Monoclinic Cu3Al3Se4S2 from first principles

This crystal was built from CuGaSe2 (P3m1) by replacing Ga by Al, then replacing 33.3% of the Se by S in an ordered pattern.

How was it computed?
r2SCAN: meta-GGA DFT, gave the structure
HSE06: hybrid DFT, relaxed for itself
PBEsol: plane-wave DFT, relaxed for itself

Computing times, on virtual CPUs of a shared AMD EPYC server
Method | k-points | One run
r2SCAN | 5×6×6 | 4.3 min on 1 CPU
PBEsol | 5×6×6 | 2.7 min on 1 CPU
HSE06 | 5×6×6 | 2.7 min on 8 CPUs
One run is the wall time to compute the 12-atom cell from scratch, at fixed geometry with those k-points, plus any analysis of its bands, orbitals and charges, which differs between methods.

The formation energy's elemental references include the S8 molecule.

What does the calculation predict?
Property | r2SCAN | HSE06 | PBEsol
Band gap (eV) | 0.00 | 0.39 | 0.00
Formation energy (eV/atom) | −0.704 | −0.736 | −0.568
Volume per atom (Å³) | 20.69 | 21.03 | 20.35
Bulk modulus (GPa) | n/a | n/a | 72
Harmonic-mean electron mass (m_e) | n/a | 0.175 | n/a
Harmonic-mean hole mass (m_e) | n/a | 0.43 | n/a

It has no band gap in r2SCAN.

What is known of its stability?
At 0 K, r2SCAN finds no imaginary vibration at the zone centre. Its r2SCAN energy of mixing from CuAlSe2 and CuAlS2 in the P3m1 structure is +3 meV/atom.

Where are the atoms?
The crystal is monoclinic (Cm). Its primitive cell in POSCAR format:
Cu3Al3Se4S2
1.0
0 -0.0043 6.3705
-5.8135 3.3523 -0.0023
-5.8135 -3.3523 0.0023
Cu Al S Se
3 3 2 4
Direct
0.9657 0.0152 0.9848
0.011 0.3329 0.3507
0.011 0.6493 0.6671
0.4442 0.325 0.675
0.4547 0.6766 0.9993
0.4547 0.0007 0.3234
0.6037 0.0043 0.9957
0.1032 0.3256 0.6744
0.6173 0.334 0.3361
0.6173 0.6639 0.666
0.0949 0.6723 0.9998
0.0949 0.0002 0.3277